Monoclinic Ba4Mg3NiF16 from first principles

The starting structure is that of Ba3SrMg4F16 (Cm), with the Mg on one of its sites replaced by Ni, and Sr replaced by Ba.

Method
VASP relaxed the atoms and the lattice in PBE+U, with PBE PAW potentials (F, Mg, Ni_pv, Ba_sv_GW), a 520 eV cutoff, Gaussian smearing of 0.05 eV, U = 6.2 eV on Ni d and 6×6×6 k-points along the computed cell's own vectors. r2SCAN was run once at that geometry, with no U, from the same starting spins. The spins are collinear and spin–orbit coupling is left out, so no moment has an orbital part. An atom's moment is the part within a sphere round it, so the atoms' moments needn't add up to the cell's. In a test, such moments on V to Ni lay typically 0.2 to 0.4 μB from measured ordered moments.

Computing times, on virtual CPUs of a shared server
Method | k-points | Work | Runs | Total CPU time
PBE+U (VASP) | 6×6×6 | 1 cell of 24 atoms, relaxed | 2 | 7.3 h
r2SCAN (VASP) | 6×6×6 | 1 cell of 24 atoms, fixed geometry | 1 | 7.2 h
A total includes any relaxation, mostly from another method's geometry, and further runs for band edges, spin states, other properties or references, whose cells and meshes can differ.

The PBE+U formation energy is against the pure elements, each relaxed by the same method but with no U on Ni. It includes the fitted corrections of Wang et al. (2021) that the Materials Project uses: −0.462 eV for each F and −2.541 eV for each Ni. In a test on known compounds, such values lay typically 0.05 eV per atom from measured enthalpies, and over 0.18 in one case of ten. It doesn't show whether the crystal is stable against other compounds.

Structure
The crystal is monoclinic, Cm (No. 8), with a = 18.916 Å, b = 4.151 Å, c = 11.798 Å, β = 128.3°. These and the sites are of the conventional cell, and the computed one has 24 atoms.

Element | Site | Position | Spin moment in PBE+U (μB) | Spin moment in r2SCAN (μB)
F | 2a | 0.1610, 0, 0.6184 | 0.00 | 0.00
F | 2a | 0.1612, 0, 0.1191 | 0.00 | 0.00
F | 2a | 0.8369, 0, 0.5457 | 0.02 | 0.04
F | 2a | 0.8380, 0, 0.0482 | 0.00 | 0.00
F | 2a | 0.0278, 0, 0.2803 | 0.00 | 0.00
F | 2a | 0.0285, 0, 0.7808 | 0.02 | 0.03
F | 2a | 0.9720, 0, 0.9778 | 0.02 | 0.03
F | 2a | 0.9723, 0, 0.4750 | 0.00 | 0.00
F | 2a | 0.5798, 0, 0.1807 | 0.00 | 0.00
F | 2a | 0.5789, 0, 0.6792 | 0.00 | 0.00
F | 2a | 0.4200, 0, 0.7716 | 0.04 | 0.06
F | 2a | 0.4211, 0, 0.2723 | 0.00 | 0.00
F | 2a | 0.1966, 0, 0.3844 | 0.00 | 0.00
F | 2a | 0.1961, 0, 0.8833 | 0.00 | 0.00
F | 2a | 0.8021, 0, 0.7435 | 0.02 | 0.04
F | 2a | 0.8041, 0, 0.2438 | 0.00 | 0.00
Mg | 2a | 0.0846, 0, 0.1786 | 0.00 | 0.00
Mg | 2a | 0.0840, 0, 0.6770 | 0.00 | 0.00
Mg | 2a | 0.9163, 0, 0.2605 | 0.00 | 0.00
Ni | 2a | 0.9153, 0, 0.7608 | 1.84 | 1.77
Ba | 2a | 0.6514, 0, 0.9736 | 0.00 | 0.00
Ba | 2a | 0.3505, 0, 0.4237 | 0.00 | 0.00
Ba | 2a | 0.3503, 0, 0.9236 | 0.00 | 0.00
Ba | 2a | 0.6511, 0, 0.4730 | 0.00 | 0.00

Results
Property | Method and value
Net spin moment of the 24-atom cell | PBE+U gives 2.00 μB, r2SCAN gives 2.00 μB
Formation energy | PBE+U gives −3.847 eV/atom
Volume | PBE+U gives 15.14 Å³ per atom

In PBE+U the state given has parallel spins, and a gap at the computed k-points. Its spins started with sizes of 3 μB on Ni. The crystal was relaxed from a start with parallel spins. No other order was tried, so the true one is left open. The relaxation kept the symmetry of the atoms and their starting spins. Any distortions of under 0.02 Å were then averaged out.